Computed properties of InAlPCl (R3m)

InAlPCl was built from AuAlPBr (R3m; itself made from MgS by substitution) by replacing Br by Cl, then replacing Au by In.

Method
The geometry is from PBE+D3(BJ) (VASP, 450 eV cutoff) under symmetry constraints. Single-point runs followed with the hybrid HSE06 (VASP), r2SCAN+D3(BJ) (GPAW) and LDA (Quantum ESPRESSO).

Computing times, on virtual CPUs of a shared server
Method | k-points | One run
PBE+D3(BJ) (VASP) | 11×11×11 | not given
LDA (Quantum ESPRESSO) | 11×11×11 | 92 s on 4 CPUs
r2SCAN+D3(BJ) (GPAW) | 11×11×11 | not given
HSE06 (VASP) | 6×6×6 | not given
One run is the wall time to compute the 4-atom cell from scratch, at fixed geometry with those k-points, plus any analysis of its bands, orbitals and charges, which differs between methods.

The cell's proportions changed by 22% as it relaxed. A machine-learned potential finds that this structure, once disturbed, distorts and gains at least 91 meV per atom. The formation energy's elemental references include orthorhombic P. In PBE+D3(BJ), the conduction edge lies off the points of symmetry and was only roughly located, which at times puts the electron mass 10% or more off.

Structure
The crystal is trigonal, R3m (No. 160, hexagonal axes), with a = 3.627 Å, c = 23.977 Å. Its sites are Al 3a (0, 0, 0.9856); P 3a (0, 0, 0.2726); Cl 3a (0, 0, 0.7198); In 3a (0, 0, 0.5220). Al has 3 Cl at 2.65 and 3 P at 2.37 Å; In has 3 P at 2.90 Å.

Properties
Property | Method and value
Band gap (eV) | PBE+D3(BJ) gives 0.47, HSE06 gives 0.97, r2SCAN+D3(BJ) gives 0.74, LDA gives 0.38
Formation energy (eV/atom) | PBE+D3(BJ) gives −0.549
Volume per atom (Å³) | PBE+D3(BJ) gives 22.77
Harmonic-mean electron mass (m_e) | PBE+D3(BJ) gives 0.363, r2SCAN+D3(BJ) gives 0.367
Highest TO phonon at Γ (cm⁻¹) | PBE+D3(BJ) gives 379

In PBE+D3(BJ) the gap is indirect; the valence edge is mainly P p; the conduction edge is mainly In p and Al s.

Stability
At 0 K, PBE+D3(BJ) finds it unstable, with imaginary vibration at the zone centre (down to 35i cm⁻¹).